CrNi5 (F-43m)

CrNi5 was built from MoNi5 (F-43m) by replacing Mo by Zr, then replacing Zr by Cr.

Method
Structure relaxed by r2SCAN in our DFT code. Relaxed separately: the hybrid HSE06 (our DFT code) and PBEsol (our DFT code).

Computing times, on virtual CPUs of a shared AMD EPYC server
Method | k-points | One run
r2SCAN (our DFT code) | 10×10×10 | 72 s on 1 CPU
PBEsol (our DFT code) | 10×10×10 | 38 s on 1 CPU
rMS-RPBEl (VASP) | 10×10×10 | not given
r2SCAN+rVV10 (our DFT code) | 10×10×10 | 49 s on 1 CPU
HSE06 (our DFT code) | 8×8×8 | 69 s on 8 CPUs
PBEsol+DMFT (w2dynamics) | 16×16×16 | not given
One run is the wall time to compute the 6-atom cell from scratch, at fixed geometry with those k-points, plus any analysis of its bands, orbitals and charges, which differs between methods. DMFT's k-points and times are for primitive cells, which can have fewer atoms, and one run covers its bands and all the iterations of its loop.

A machine-learned potential finds that this structure, once disturbed, distorts and gains at least 162 meV per atom. r2SCAN tends to overstate a metal's moments. HSE06 tends to make a metal's bands too wide and its moments too large, so a GGA is often nearer to measurement. The density of states is a broadened average over interpolated bands, and can be 20% or more from the value at the Fermi level itself. Bulk CrNi5 was computed with parallel spins. At its relaxed geometry under PBEsol, the lower of two antiparallel starts ends about 125 meV per magnetic atom lower, so the moment, gap and stability given are not the ground state's. That test may not hold for r2SCAN, which finds much larger moments.

Properties
Property | r2SCAN | HSE06 | PBEsol
Formation energy (eV/atom) | 0.173 | 0.125 | 0.192
Spin moment per atom (μB) | 1.16 | 1.32 | 0.21
Volume per atom (Å³) | 11.59 | 12.07 | 10.99
Bulk modulus (GPa) | n/a | 188 | 193
Density of states at E_F (states/eV per atom) | 1.28 | 0.52 | 1.89

It has no band gap in r2SCAN, and the states at the Fermi level are mainly Ni d and Cr d. It has none in HSE06 either. Dynamical mean-field theory (PBEsol+DMFT in w2dynamics; U = 4.5 eV and J = 0.7 eV on Cr d; U = 8.5 eV and J = 0.93 eV on Ni d) describes the paramagnet at 600 K. Such results depend on U and J. The paramagnet is a metal whose carriers scatter off the localised d electrons of Cr, so no mass enhancement is given. It has unscreened d moments of up to 4.0 μB.

Stability
At 0 K, r2SCAN finds it unstable in this magnetic order. In r2SCAN it is unstable against its elements.

Structure
data_CrNi5
_symmetry_space_group_name_H-M 'F-43m'
_symmetry_Int_Tables_number 216
_cell_length_a 6.528
_cell_length_b 6.528
_cell_length_c 6.528
_cell_angle_alpha 90
_cell_angle_beta 90
_cell_angle_gamma 90
loop_
_atom_site_label
_atom_site_fract_x
_atom_site_fract_y
_atom_site_fract_z
Ni1 0.25 0.25 0.25
Ni2 0.1244 0.1244 0.6244
Cr1 0 0 0